Relaxed structures: Ni3Pt5Si4

The Pt and Ni atoms of Ni3Pt5Si4 were arranged in different patterns on the sites that they share. All patterns used one cell of 12 atoms with 8 of these sites, and the atoms and the lattice relaxed.

Ni3Pt5Si4 (I-42m), I-42m order with 75% unlike pairs, relaxed in r2SCAN (our DFT code):
{"group": "I-42m", "cell": {"a": 5.498, "c": 11.332}, "sites": [["Ni", "2a", 0, 0, 0], ["Ni", "4d", 0, 0.5, 0.25], ["Pt", "2b", 0, 0, 0.5], ["Pt", "4c", 0, 0.5, 0], ["Pt", "4e", 0, 0, 0.2501], ["Si", "8i", 0.2442, 0.2442, 0.1271]]}

Ni3Pt5Si4 (I-42m), I-42m order with 75% unlike pairs, relaxed in PBEsol (our DFT code):
{"group": "I-42m", "cell": {"a": 5.476, "c": 11.324}, "sites": [["Ni", "2a", 0, 0, 0], ["Ni", "4d", 0, 0.5, 0.25], ["Pt", "2b", 0, 0, 0.5], ["Pt", "4c", 0, 0.5, 0], ["Pt", "4e", 0, 0, 0.2509], ["Si", "8i", 0.2435, 0.2435, 0.1272]]}

Ni3Pt5Si4 (I-42m), I-42m order with 75% unlike pairs, relaxed in optPBE-vdW (VASP):
{"group": "I-42m", "cell": {"a": 5.547, "c": 11.576}, "sites": [["Ni", "2a", 0, 0, 0], ["Ni", "4d", 0, 0.5, 0.25], ["Pt", "2b", 0, 0, 0.5], ["Pt", "4c", 0, 0.5, 0], ["Pt", "4e", 0, 0, 0.2507], ["Si", "8i", 0.2437, 0.2437, 0.1271]]}

Ni3Pt5Si4 (I-42m), I-42m order with 75% unlike pairs, relaxed in LDA (SIESTA):
{"group": "I-42m", "cell": {"a": 5.435, "c": 11.303}, "sites": [["Ni", "2a", 0, 0, 0], ["Ni", "4d", 0, 0.5, 0.25], ["Pt", "2b", 0, 0, 0.5], ["Pt", "4c", 0, 0.5, 0], ["Pt", "4e", 0, 0, 0.2522], ["Si", "8i", 0.2418, 0.2418, 0.1274]]}

Ni3Pt5Si4 (I-42m), I-42m order with 58% unlike pairs, relaxed in r2SCAN (our DFT code):
{"group": "I-42m", "cell": {"a": 5.573, "c": 11.044}, "sites": [["Ni", "2b", 0, 0, 0.5], ["Ni", "4e", 0, 0, 0.2496], ["Pt", "2a", 0, 0, 0], ["Pt", "4c", 0, 0.5, 0], ["Pt", "4d", 0, 0.5, 0.25], ["Si", "8i", 0.2413, 0.2413, 0.3726]]}

Ni3Pt5Si4 (I-42m), I-42m order with 58% unlike pairs, relaxed in PBEsol (our DFT code):
{"group": "I-42m", "cell": {"a": 5.556, "c": 11.012}, "sites": [["Ni", "2b", 0, 0, 0.5], ["Ni", "4e", 0, 0, 0.2489], ["Pt", "2a", 0, 0, 0], ["Pt", "4c", 0, 0.5, 0], ["Pt", "4d", 0, 0.5, 0.25], ["Si", "8i", 0.2409, 0.2409, 0.3726]]}

Ni3Pt5Si4 (I-42m), I-42m order with 58% unlike pairs, relaxed in optPBE-vdW (VASP):
{"group": "I-42m", "cell": {"a": 5.649, "c": 11.177}, "sites": [["Ni", "2b", 0, 0, 0.5], ["Ni", "4e", 0, 0, 0.2495], ["Pt", "2a", 0, 0, 0], ["Pt", "4c", 0, 0.5, 0], ["Pt", "4d", 0, 0.5, 0.25], ["Si", "8i", 0.2411, 0.2411, 0.3726]]}

Ni3Pt5Si4 (I-42m), I-42m order with 58% unlike pairs, relaxed in LDA (SIESTA):
{"group": "I-42m", "cell": {"a": 5.509, "c": 11.016}, "sites": [["Ni", "2b", 0, 0, 0.5], ["Ni", "4e", 0, 0, 0.2473], ["Pt", "2a", 0, 0, 0], ["Pt", "4c", 0, 0.5, 0], ["Pt", "4d", 0, 0.5, 0.25], ["Si", "8i", 0.2385, 0.2385, 0.3723]]}

Ni3Pt5Si4 (C2), relaxed in PBEsol (our DFT code):
{"group": "C2", "cell": {"a": 7.695, "b": 11.37, "c": 5.439, "beta": 134.52}, "sites": [["Ni", "2a", 0, 0.1213, 0], ["Ni", "2b", 0, 0.6161, 0.5], ["Ni", "2b", 0, 0.875, 0.5], ["Pt", "2a", 0, 0.371, 0], ["Pt", "2a", 0, 0.621, 0], ["Pt", "2a", 0, 0.8693, 0], ["Pt", "2b", 0, 0.1216, 0.5], ["Pt", "2b", 0, 0.3703, 0.5], ["Si", "4c", 0.2401, 0.7427, 0.5147], ["Si", "4c", 0.2434, 0.9987, 0.0012]]}

Ni3Pt5Si4 (C2), relaxed in optPBE-vdW (VASP):
{"group": "C2", "cell": {"a": 7.806, "b": 11.592, "c": 5.519, "beta": 134.5}, "sites": [["Ni", "2a", 0, 0.1214, 0], ["Ni", "2b", 0, 0.6168, 0.5], ["Ni", "2b", 0, 0.8744, 0.5], ["Pt", "2a", 0, 0.3706, 0], ["Pt", "2a", 0, 0.621, 0], ["Pt", "2a", 0, 0.8696, 0], ["Pt", "2b", 0, 0.1211, 0.5], ["Pt", "2b", 0, 0.3707, 0.5], ["Si", "4c", 0.2407, 0.7428, 0.5141], ["Si", "4c", 0.2437, 0.9987, 0.0013]]}

Ni3Pt5Si4 (C2), relaxed in LDA (SIESTA):
{"group": "C2", "cell": {"a": 7.626, "b": 11.349, "c": 5.396, "beta": 134.4}, "sites": [["Ni", "2a", 0, 0.1262, 0], ["Ni", "2a", 0, 0.3902, 0], ["Ni", "2b", 0, 0.6349, 0.5], ["Pt", "2a", 0, 0.6357, 0], ["Pt", "2a", 0, 0.8827, 0], ["Pt", "2b", 0, 0.1338, 0.5], ["Pt", "2b", 0, 0.381, 0.5], ["Pt", "2b", 0, 0.8844, 0.5], ["Si", "4c", 0.2365, 0.2551, 0.0171], ["Si", "4c", 0.2413, 0.5121, 0.5006]]}

Ni3Pt5Si4 (I-42m), I-42m order with 42% unlike pairs, relaxed in r2SCAN (our DFT code):
{"group": "I-42m", "cell": {"a": 5.584, "c": 10.956}, "sites": [["Ni", "2b", 0, 0, 0.5], ["Ni", "4c", 0, 0.5, 0], ["Pt", "2a", 0, 0, 0], ["Pt", "4d", 0, 0.5, 0.25], ["Pt", "4e", 0, 0, 0.2521], ["Si", "8i", 0.2434, 0.2434, 0.3842]]}

Ni3Pt5Si4 (I-42m), I-42m order with 42% unlike pairs, relaxed in PBEsol (our DFT code):
{"group": "I-42m", "cell": {"a": 5.569, "c": 10.92}, "sites": [["Ni", "2b", 0, 0, 0.5], ["Ni", "4c", 0, 0.5, 0], ["Pt", "2a", 0, 0, 0], ["Pt", "4d", 0, 0.5, 0.25], ["Pt", "4e", 0, 0, 0.2517], ["Si", "8i", 0.2431, 0.2431, 0.3845]]}

Ni3Pt5Si4 (I-42m), I-42m order with 42% unlike pairs, relaxed in optPBE-vdW (VASP):
{"group": "I-42m", "cell": {"a": 5.66, "c": 11.091}, "sites": [["Ni", "2b", 0, 0, 0.5], ["Ni", "4c", 0, 0.5, 0], ["Pt", "2a", 0, 0, 0], ["Pt", "4d", 0, 0.5, 0.25], ["Pt", "4e", 0, 0, 0.2522], ["Si", "8i", 0.2434, 0.2434, 0.3844]]}

Ni3Pt5Si4 (I-42m), I-42m order with 42% unlike pairs, relaxed in LDA (SIESTA):
{"group": "I-42m", "cell": {"a": 5.539, "c": 10.855}, "sites": [["Ni", "2b", 0, 0, 0.5], ["Ni", "4c", 0, 0.5, 0], ["Pt", "2a", 0, 0, 0], ["Pt", "4d", 0, 0.5, 0.25], ["Pt", "4e", 0, 0, 0.2515], ["Si", "8i", 0.2418, 0.2418, 0.3859]]}
